Mn6Pd7Al13 (R-3)

The starting structure is that of PdAl (R-3), with the Pd on one of its sites replaced by Mn.

VASP relaxed the atoms and the lattice in PBE, with PBE PAW potentials (Al, Mn_pv, Pd), a 520 eV cutoff, Gaussian smearing of 0.1 eV and 5×5×5 k-points along the computed cell's own vectors. The spins are collinear and spin–orbit coupling is left out, so no moment has an orbital part. An atom's moment is the part within a sphere round it, so the atoms' moments needn't add up to the cell's. In a test, such moments on V to Ni lay typically 0.2 to 0.4 μB from measured ordered moments. In a test, a search of spin orders like the one below ended with antiparallel spins for three in four known antiferromagnets, and with parallel ones for seven in eight ferromagnets.

Computing times, on virtual CPUs of a shared Intel Xeon server
Method | k-points | Work | Runs | Total CPU time
PBE (VASP) | 5×5×5 | 1 cell of 26 atoms, relaxed | 4 | 5.3 h
A total includes any relaxation, mostly from another method's geometry, and further runs for band edges, spin states, other properties or references, whose cells and meshes can differ.

The PBE formation energy is against the pure elements, each relaxed by the same method, and has no fitted corrections. In a test on known compounds, such values lay typically 0.05 eV per atom from measured enthalpies, and over 0.18 in one case of ten. It doesn't show whether the crystal is stable against other compounds.

The crystal is trigonal (R-3). Its 26-atom cell in extended XYZ format, in Å:
26
Lattice="0 0 5.3059 0 -9.0174 1.7686 7.8093 4.5087 1.7686" pbc="T T T"
Al 1.93 -7.475 2.612
Al 4.775 -1.356 2.706
Al 4.248 1.052 4.474
Al 3.035 -3.153 6.137
Al 3.562 -5.56 4.369
Al 5.509 -3.609 4.38
Al 7.439 -2.066 8
Al 1.213 -4.813 2.6
Al 2.301 -0.9 4.463
Al 6.596 0.304 6.243
Al 0.371 -2.442 0.843
Al 0 0 2.653
Al 5.879 2.966 6.232
Mn 0.369 -2.374 3.421
Mn 7.44 -2.134 5.422
Mn 5.938 3.002 3.653
Mn 2.241 -0.867 1.885
Mn 5.568 -3.641 6.959
Mn 1.872 -7.51 5.19
Pd 4.298 1.095 1.874
Pd 1.2 -4.748 5.201
Pd 6.609 0.239 3.642
Pd 3.512 -5.604 6.97
Pd 4.712 -1.334 5.411
Pd 3.097 -3.174 3.432
Pd 0 0 0

Spin moments in μB, in the same order of atoms:
PBE: −0.04 −0.01 −0.01 −0.01 −0.01 −0.04 −0.04 −0.01 −0.04 −0.01 −0.04 −0.06 −0.04 2.80 2.80 2.80 2.80 2.80 2.80 0.01 0.01 0.01 0.01 0.01 0.01 −0.01

Net spin moment of the 26-atom cell: PBE gives 16.80 μB
Formation energy: PBE gives −0.490 eV/atom
Volume: PBE gives 14.37 Å³ per atom

In PBE the state given has parallel spins, and no gap or one of under 0.1 eV. Its spins started with sizes of 4 μB on Mn. The crystal was first relaxed from a start with parallel spins, and two other patterns of signs were then tried at that geometry. The first state is the one given. The nearest other had antiparallel spins that don't cancel, with a net moment of 10.73 μB for this cell, and lay 59 meV per atom of Mn above it. An order that wasn't tried may lie lower. The relaxation kept the symmetry of the atoms and their starting spins. Any distortions of under 0.02 Å were then averaged out.